Relaxed structures: AgCl

The amount of Mg in AgCl was varied, by putting it in place of one Ag atom in cells of 32, 16 and 8 atoms. In each cell the atoms and the lattice relaxed.

AgCl (Fm-3m), relaxed in WC (Quantum ESPRESSO):
{"group": "Fm-3m", "cell": {"a": 5.449}, "sites": [["Ag", "4a", 0, 0, 0], ["Cl", "4b", 0, 0, 0.5]]}

Mg substituting for Ag in AgCl (Fm-3m), 6.25% Mg, relaxed in r2SCAN (VASP):
{"group": "Im-3", "cell": {"a": 11.126}, "sites": [["Ag", "6b", 0, 0, 0.5], ["Ag", "24g", 0, 0.2534, 0.2495], ["Cl", "8c", 0.25, 0.25, 0.25], ["Cl", "12d", 0, 0, 0.2275], ["Cl", "12e", 0, 0.2325, 0.5], ["Mg", "2a", 0, 0, 0]]}

Mg substituting for Ag in AgCl (Fm-3m), 6.25% Mg, relaxed in LDA (GPAW):
{"group": "Im-3", "cell": {"a": 10.756}, "sites": [["Ag", "6b", 0, 0, 0.5], ["Ag", "24g", 0, 0.2531, 0.2492], ["Cl", "8c", 0.25, 0.25, 0.25], ["Cl", "12d", 0, 0, 0.2327], ["Cl", "12e", 0, 0.2325, 0.5], ["Mg", "2a", 0, 0, 0]]}

Mg substituting for Ag in AgCl (Fm-3m), 12.5% Mg, relaxed in r2SCAN (VASP):
{"group": "Fm-3m", "cell": {"a": 11.154}, "sites": [["Ag", "4b", 0, 0, 0.5], ["Ag", "24d", 0, 0.25, 0.25], ["Cl", "8c", 0.25, 0.25, 0.25], ["Cl", "24e", 0, 0, 0.2272], ["Mg", "4a", 0, 0, 0]]}

Mg substituting for Ag in AgCl (Fm-3m), 12.5% Mg, relaxed in LDA (GPAW):
{"group": "Fm-3m", "cell": {"a": 10.769}, "sites": [["Ag", "4b", 0, 0, 0.5], ["Ag", "24d", 0, 0.25, 0.25], ["Cl", "8c", 0.25, 0.25, 0.25], ["Cl", "24e", 0, 0, 0.2356], ["Mg", "4a", 0, 0, 0]]}

Mg substituting for Ag in AgCl (Fm-3m), 25% Mg, relaxed in r2SCAN (VASP):
{"group": "Pm-3m", "cell": {"a": 5.59}, "sites": [["Ag", "3c", 0, 0.5, 0.5], ["Cl", "1b", 0.5, 0.5, 0.5], ["Cl", "3d", 0, 0, 0.5], ["Mg", "1a", 0, 0, 0]]}

Mg substituting for Ag in AgCl (Fm-3m), 25% Mg, relaxed in LDA (GPAW):
{"group": "Pm-3m", "cell": {"a": 5.399}, "sites": [["Ag", "3c", 0, 0.5, 0.5], ["Cl", "1b", 0.5, 0.5, 0.5], ["Cl", "3d", 0, 0, 0.5], ["Mg", "1a", 0, 0, 0]]}

Mg substituting for Ag in AgCl (Fm-3m), 25% Mg, relaxed in WC (Quantum ESPRESSO):
{"group": "Pm-3m", "cell": {"a": 5.493}, "sites": [["Ag", "3c", 0, 0.5, 0.5], ["Cl", "1b", 0.5, 0.5, 0.5], ["Cl", "3d", 0, 0, 0.5], ["Mg", "1a", 0, 0, 0]]}
